Relaxed structures: AlGa3Sb4

In AlGa3Sb4, a fraction x of the Al atoms was replaced by In. Every composition used one cell of 16 atoms with 2 of these sites, and the atoms and the lattice relaxed.

AlInGa6Sb8 (F-43m), relaxed in r2SCAN (VASP):
{"group": "F-43m", "cell": {"a": 12.39}, "sites": [["Al", "4b", 0, 0, 0.5], ["Ga", "24g", 0.0002, 0.25, 0.75], ["In", "4a", 0, 0, 0], ["Sb", "16e", 0.1253, 0.1253, 0.6253], ["Sb", "16e", 0.1292, 0.1292, 0.1292]]}
